EuCaBi (I4/mmm)

This crystal was built from SrCaBi (I4/mmm; itself made from Sr2Bi by substitution) by replacing Sr by Eu.

Method
The geometry is from PBEsol (VASP, 520 eV cutoff) under symmetry constraints. Values from the machine-learned potential SevenNet-0 follow a separate relaxation.

Computing times, on virtual CPUs of a shared server
Method | k-points | One run
PBEsol (VASP) | 7×7×7 | 12 min on 16 CPUs
SevenNet-0 | n/a | under 1 s on 1 CPU
One run is the wall time to compute the 6-atom cell from scratch, at fixed geometry with those k-points, plus any analysis of its bands, orbitals and charges, which differs between methods.

The density of states is a broadened average over interpolated bands, and can be 20% or more from the value at the Fermi level itself. The orbitals' densities at the program's own Fermi level add up to more than the PBEsol density of states. Two such values in three are over 10% too low, and some by half. PBEsol: Without U the 4f levels lie too near the Fermi level. The spins were started parallel, and another order may lie lower.

Structure
The crystal is tetragonal (I4/mmm). Its primitive cell in extended XYZ format, in Å:
6
Lattice="0 -4.6995 0 -4.6995 0 0 2.3498 -2.3498 -8.6541" pbc="T T T"
Ca -2.35 -2.35 -3.058
Ca 0 -4.7 -5.596
Eu -2.35 0 0
Eu 0 -2.35 0
Bi -2.35 -2.35 -6.262
Bi 0 -4.7 -2.392

Properties
Property | PBEsol | SevenNet-0
Formation energy (eV/atom) | −0.801 | −0.766
Spin moment per atom (μB) | 2.48 | n/a
Volume per atom (Å³) | 31.86 | 35.22
Bulk modulus (GPa) | n/a | 25
Density of states at E_F (states/eV per atom) | 0.73 | n/a

It has no band gap in PBEsol, and the states at the Fermi level are mainly Eu f.

Stability
At 0 K, SevenNet-0 finds it unstable, with imaginary vibration in a supercell of 24 atoms (down to 40i cm⁻¹).